Relaxed structures: Mn2ZrTiO6

Biaxial strain was applied to Mn2ZrTiO6 in the (0001) plane. Positive strain is tensile. The atoms and the rest of the lattice relaxed, so that the only stress is the imposed one.

Mn2ZrTiO6 (R3), -1.5% biaxial strain in the (0001) plane, spin-polarized, relaxed in LDA (VASP):
{"group": "R3", "cell": {"a": 5.102, "c": 14.149}, "sites": [["Mn", "3a", 0, 0, 0.3546], ["Mn", "3a", 0, 0, 0.6454], ["O", "9b", 0.0083, 0.2998, 0.2469], ["O", "9b", 0.0097, 0.6437, 0.4189], ["Ti", "3a", 0, 0, 0.147], ["Zr", "3a", 0, 0, 0.8556]]}

Mn2ZrTiO6 (R3), -0.75% biaxial strain in the (0001) plane, spin-polarized, relaxed in LDA (VASP):
{"group": "R3", "cell": {"a": 5.141, "c": 14.038}, "sites": [["Mn", "3a", 0, 0, 0.3555], ["Mn", "3a", 0, 0, 0.6441], ["O", "9b", 0.0069, 0.2985, 0.2469], ["O", "9b", 0.0095, 0.6423, 0.4189], ["Ti", "3a", 0, 0, 0.1468], ["Zr", "3a", 0, 0, 0.8559]]}

Mn2ZrTiO6 (R3), +0.75% biaxial strain in the (0001) plane, spin-polarized, relaxed in LDA (VASP):
{"group": "R3", "cell": {"a": 5.219, "c": 13.819}, "sites": [["Mn", "3a", 0, 0, 0.3575], ["Mn", "3a", 0, 0, 0.6413], ["O", "9b", 0.0043, 0.2964, 0.2471], ["O", "9b", 0.0091, 0.6399, 0.419], ["Ti", "3a", 0, 0, 0.1465], ["Zr", "3a", 0, 0, 0.8565]]}

Mn2ZrTiO6 (R3), +1.5% biaxial strain in the (0001) plane, spin-polarized, relaxed in LDA (VASP):
{"group": "R3", "cell": {"a": 5.258, "c": 13.712}, "sites": [["Mn", "3a", 0, 0, 0.3584], ["Mn", "3a", 0, 0, 0.64], ["O", "9b", 0.0032, 0.2955, 0.2471], ["O", "9b", 0.0089, 0.6387, 0.419], ["Ti", "3a", 0, 0, 0.1464], ["Zr", "3a", 0, 0, 0.8568]]}

Mn2ZrTiO6 (R3), +1.5% biaxial strain in the (0001) plane, other dimensions held, spin-polarized, relaxed in LDA (VASP):
{"group": "R3", "cell": {"a": 5.258, "c": 13.928}, "sites": [["Mn", "3a", 0, 0, 0.357], ["Mn", "3a", 0, 0, 0.6405], ["O", "9b", 0.0021, 0.2955, 0.2469], ["O", "9b", 0.0081, 0.6385, 0.4197], ["Ti", "3a", 0, 0, 0.1466], ["Zr", "3a", 0, 0, 0.8559]]}
